Relaxed structures: Mg3ZnS4

In Mg3ZnS4, one Zn atom in 4 was replaced by Al or Ag. All runs used one cell of 32 atoms, in which the atoms and the lattice relaxed.

Al substituting for Zn in Mg3ZnS4 (Pm-3m), 1 in 4, relaxed in PBEsol (VASP):
{"group": "Im-3m", "cell": {"a": 10.292}, "sites": [["Al", "2a", 0, 0, 0], ["Mg", "24h", 0, 0.2506, 0.2506], ["S", "8c", 0.25, 0.25, 0.25], ["S", "12d", 0, 0.25, 0.5], ["S", "12e", 0, 0, 0.2402], ["Zn", "6b", 0, 0, 0.5]]}

Ag substituting for Zn in Mg3ZnS4 (Pm-3m), 1 in 4, spin-polarized, relaxed in PBEsol (VASP):
{"group": "Im-3m", "cell": {"a": 10.303}, "sites": [["Ag", "2a", 0, 0, 0], ["Mg", "24h", 0, 0.2503, 0.2503], ["S", "8c", 0.25, 0.25, 0.25], ["S", "12d", 0, 0.25, 0.5], ["S", "12e", 0, 0, 0.2588], ["Zn", "6b", 0, 0, 0.5]]}
